Relaxed structures: GeSbTe3

In GeSbTe3, every Ge atom was replaced by Si, Sn or Pb. Each began in the structure of GeSbTe3, and the atoms and the lattice relaxed within its symmetry.

GeSbTe3 (P21/m), relaxed in LDA (GPAW):
{"group": "P2_1/m", "cell": {"a": 6.985, "b": 4.081, "c": 9.905, "beta": 90.15}, "sites": [["Ge", "2e", 0.0847, 0.25, 0.797], ["Sb", "2e", 0.4148, 0.25, 0.1833], ["Te", "2e", 0.0736, 0.25, 0.3588], ["Te", "2e", 0.2302, 0.75, 0.9953], ["Te", "2e", 0.4105, 0.25, 0.6383]]}

GeSbTe3 (P21/m), relaxed in SCAN+rVV10 (VASP):
{"group": "P2_1/m", "cell": {"a": 7.037, "b": 4.131, "c": 10.273, "beta": 90.39}, "sites": [["Ge", "2e", 0.0871, 0.75, 0.2019], ["Sb", "2e", 0.4126, 0.75, 0.8212], ["Te", "2e", 0.0693, 0.75, 0.6485], ["Te", "2e", 0.229, 0.25, 0.0045], ["Te", "2e", 0.4156, 0.75, 0.3534]]}

SiSbTe3 (P21/m), relaxed in rVV10 (our DFT code):
{"group": "P2_1/m", "cell": {"a": 7.251, "b": 4.099, "c": 10.499, "beta": 91.14}, "sites": [["Sb", "2e", 0.4164, 0.25, 0.1726], ["Si", "2e", 0.102, 0.25, 0.782], ["Te", "2e", 0.0691, 0.25, 0.3492], ["Te", "2e", 0.2265, 0.75, 0.9827], ["Te", "2e", 0.4081, 0.25, 0.6449]]}

PbSbTe3 (P21/m), relaxed in rVV10 (our DFT code):
{"group": "P2_1/m", "cell": {"a": 7.61, "b": 4.523, "c": 10.234, "beta": 100.15}, "sites": [["Pb", "2e", 0.1434, 0.75, 0.1911], ["Sb", "2e", 0.3453, 0.75, 0.7868], ["Te", "2e", 0.0183, 0.25, 0.3753], ["Te", "2e", 0.2645, 0.25, 0.9956], ["Te", "2e", 0.4675, 0.25, 0.6225]]}

PbSbTe3 (P21/m), relaxed in LDA (GPAW):
{"group": "P2_1/m", "cell": {"a": 7.292, "b": 4.364, "c": 9.859, "beta": 100.52}, "sites": [["Pb", "2e", 0.1453, 0.75, 0.1941], ["Sb", "2e", 0.3469, 0.75, 0.7904], ["Te", "2e", 0.024, 0.25, 0.3783], ["Te", "2e", 0.2647, 0.25, 0.9961], ["Te", "2e", 0.4629, 0.25, 0.6186]]}

PbSbTe3 (P21/m), relaxed in SCAN+rVV10 (VASP):
{"group": "P2_1/m", "cell": {"a": 7.437, "b": 4.446, "c": 9.853, "beta": 99.14}, "sites": [["Pb", "2e", 0.1457, 0.75, 0.1956], ["Sb", "2e", 0.3496, 0.75, 0.7912], ["Te", "2e", 0.0147, 0.25, 0.3775], ["Te", "2e", 0.263, 0.25, 0.9956], ["Te", "2e", 0.4689, 0.25, 0.6156]]}

SnSbTe3 (P21/m), held on the lattice of GeSbTe3, relaxed in r2SCAN+rVV10 (our DFT code):
{"group": "P2_1/m", "cell": {"a": 7.06, "b": 4.114, "c": 10.426, "beta": 91.01}, "sites": [["Sb", "2e", 0.4091, 0.75, 0.8048], ["Sn", "2e", 0.0872, 0.75, 0.1917], ["Te", "2e", 0.0714, 0.75, 0.6389], ["Te", "2e", 0.2507, 0.25, 0.0016], ["Te", "2e", 0.427, 0.75, 0.3617]]}

SnSbTe3 (P21/m), held on the lattice of GeSbTe3, relaxed in rVV10 (our DFT code):
{"group": "P2_1/m", "cell": {"a": 7.268, "b": 4.231, "c": 10.385, "beta": 90.56}, "sites": [["Sb", "2e", 0.4132, 0.25, 0.196], ["Sn", "2e", 0.0827, 0.25, 0.8031], ["Te", "2e", 0.085, 0.25, 0.3683], ["Te", "2e", 0.2492, 0.75, 0.9974], ["Te", "2e", 0.4199, 0.25, 0.6342]]}
